Relaxed structures: HfTiN2

Biaxial strain was applied to HfTiN2 in the (001) plane. Positive strain is tensile. The atoms and the rest of the lattice relaxed, so that the only stress is the imposed one.

HfTiN2 (P4/mmm), -1% biaxial strain in the (001) plane, relaxed in PBEsol (VASP):
{"group": "P4/mmm", "cell": {"a": 3.065, "c": 4.38}, "sites": [["Hf", "1d", 0.5, 0.5, 0.5], ["N", "1b", 0, 0, 0.5], ["N", "1c", 0.5, 0.5, 0], ["Ti", "1a", 0, 0, 0]]}

HfTiN2 (P4/mmm), +1% biaxial strain in the (001) plane, relaxed in PBEsol (VASP):
{"group": "P4/mmm", "cell": {"a": 3.127, "c": 4.341}, "sites": [["Hf", "1d", 0.5, 0.5, 0.5], ["N", "1b", 0, 0, 0.5], ["N", "1c", 0.5, 0.5, 0], ["Ti", "1a", 0, 0, 0]]}

HfTiN2 (P4/mmm), +2% biaxial strain in the (001) plane, relaxed in PBEsol (VASP):
{"group": "P4/mmm", "cell": {"a": 3.158, "c": 4.324}, "sites": [["Hf", "1d", 0.5, 0.5, 0.5], ["N", "1b", 0, 0, 0.5], ["N", "1c", 0.5, 0.5, 0], ["Ti", "1a", 0, 0, 0]]}

HfTiN2 (P4/mmm), +2% biaxial strain in the (001) plane, other dimensions held, relaxed in PBEsol (VASP):
{"group": "P4/mmm", "cell": {"a": 3.158, "c": 4.361}, "sites": [["Hf", "1d", 0.5, 0.5, 0.5], ["N", "1b", 0, 0, 0.5], ["N", "1c", 0.5, 0.5, 0], ["Ti", "1a", 0, 0, 0]]}
